Trigonal Tl2NiV3O8 from first principles

The starting structure is that of Li2CrV3O8 (C2/m), with Li replaced by Tl, and Cr replaced by Ni.

VASP relaxed the atoms and the lattice in PBE+U, with PBE PAW potentials (O, V_pv, Ni_pv, Tl_d), a 520 eV cutoff, Gaussian smearing of 0.05 eV, U = 3.25 eV on V d, U = 6.2 eV on Ni d and 4×4×4 k-points along the computed cell's own vectors. r2SCAN was run once at that geometry, with no U, from the same starting spins. The spins are collinear and spin–orbit coupling is left out, so no moment has an orbital part. An atom's moment is the part within a sphere round it, so the atoms' moments needn't add up to the cell's. In a test, such moments on V to Ni lay typically 0.2 to 0.4 μB from measured ordered moments. In a test, a search of spin orders like the one below ended with antiparallel spins for three in four known antiferromagnets, and with parallel ones for seven in eight ferromagnets.

Computing times, on virtual CPUs of a shared Intel Xeon server
Method | k-points | Work | Runs | Total CPU time
PBE+U (VASP) | 4×4×4 | 1 cell of 28 atoms, relaxed | 10 | 85 h
r2SCAN (VASP) | 4×4×4 | 1 cell of 28 atoms, fixed geometry | 1 | 6.2 h
A total includes any relaxation, mostly from another method's geometry, and further runs for band edges, spin states, other properties or references, whose cells and meshes can differ.

In a metal, r2SCAN tends to overstate moments. The PBE+U formation energy is against the pure elements, each relaxed by the same method but with no U on V or Ni. It includes the fitted corrections of Wang et al. (2021) that the Materials Project uses: −0.687 eV for each O, −1.700 eV for each V and −2.541 eV for each Ni. In a test on known compounds, such values lay typically 0.05 eV per atom from measured enthalpies, and over 0.18 in one case of ten. It doesn't show whether the crystal is stable against other compounds.

The crystal is trigonal, R-3m (No. 166, hexagonal axes), with a = 6.344 Å, c = 15.523 Å. These and the sites are of the conventional cell, and the computed one has 28 atoms.

Element | Site | Position | Spin moment in PBE+U (μB) | Spin moment in r2SCAN (μB)
O | 6c | 0, 0, 0.2674 | −0.02 | −0.02
O | 18h | 0.1916, 0.3832, 0.0730 | −0.02 | −0.01
V | 9e | 0, 1/2, 0 | 1.88 | 1.78
Ni | 3b | 0, 0, 1/2 | 1.78 | 1.64
Tl | 6c | 0, 0, 0.1229 | −0.02 | −0.01

Property | Method and value
Net spin moment of the 28-atom cell | PBE+U gives 15.05 μB, r2SCAN gives 14.42 μB
Formation energy | PBE+U gives −1.839 eV/atom
Volume | PBE+U gives 12.88 Å³ per atom

In PBE+U the state given has parallel spins, and no gap or one of under 0.1 eV. Its spins started with sizes of 3 μB on V and 1 μB on Ni. The crystal was first relaxed from a start with parallel spins, and two other patterns of signs were then tried at that geometry. The first state is the one given. The nearest other had antiparallel spins that don't cancel, with a net moment of 11.20 μB for this cell, and lay 2 meV per atom of Ni or V above it. So small a difference leaves the true order open. The relaxation kept the symmetry of the atoms and their starting spins. Any distortions of under 0.02 Å were then averaged out. The crystal started in the space group C2/m and ended in R-3m. r2SCAN reached another spin state than PBE+U did.